Monoclinic MgBiAsO4 from first principles

This crystal was modelled from MgBi2O4 (C2/m) by replacing 50% of the Bi by As in an ordered pattern.

r2SCAN: meta-GGA DFT (our DFT code), gave the structure
HSE06: hybrid DFT (our DFT code), at the r2SCAN geometry
PBEsol: plane-wave DFT (our DFT code), relaxed for itself

Computing times, on virtual CPUs of a shared AMD EPYC server
Method | k-points | One run
r2SCAN (our DFT code) | 8×8×4 | 84 s on 1 CPU
PBEsol (our DFT code) | 8×8×4 | 46 s on 1 CPU
r2SCAN+D3(BJ)-ATM (our DFT code) | 8×8×4 | 40 s on 1 CPU
MGGAC (VASP) | 8×8×4 | not given
HSE06 (our DFT code) | 5×5×3 | 62 s on 1 CPU
LC-ωPBE (our DFT code) | 5×5×3 | 1.8 min on 1 CPU
One run is the wall time to compute the 7-atom cell from scratch, at fixed geometry with those k-points, plus any analysis of its bands, orbitals and charges, which differs between methods.

A machine-learned potential finds that this structure, once disturbed, distorts and gains at least 62 meV per atom. Spin-orbit coupling is left out of the properties listed below, though the crystal holds Bi.

The crystal is monoclinic (Cm). Its primitive cell in extended XYZ format, in Å:
7
Lattice="1.8793 -1.6102 -4.7122 1.8793 1.6102 -4.7122 4.7052 0 4.8423" pbc="T T T"
O 2.12 0 -2.064
O 6.221 0 -2.309
O 2.62 0 0.984
O 5.747 0 -5.705
Mg 4.165 0 -2.42
As 3.984 0 -5.59
Bi 4.766 0 1.068

At 0 K, r2SCAN finds it unstable, with imaginary vibration at the zone centre (down to 152i cm⁻¹).

Property | r2SCAN | HSE06 | PBEsol
Band gap (eV) | 2.81 | 3.60 | 2.24
Formation energy (eV/atom) | −1.654 | n/a | −1.597
Volume per atom (Å³) | 14.39 | n/a | 14.09
Harmonic-mean electron mass (m_e) | 0.520 | n/a | 0.485
Harmonic-mean hole mass (m_e) | n/a | n/a | 2.99
Long-wavelength refractive index | 2.10 | n/a | 2.22

In r2SCAN the gap is indirect; the valence edge is mainly O p. LC-ωPBE typically makes a semiconductor's gap 4.5 eV too wide. The hybrid LC-ωPBE in our DFT code disagrees on the band gap, giving 8.57 eV.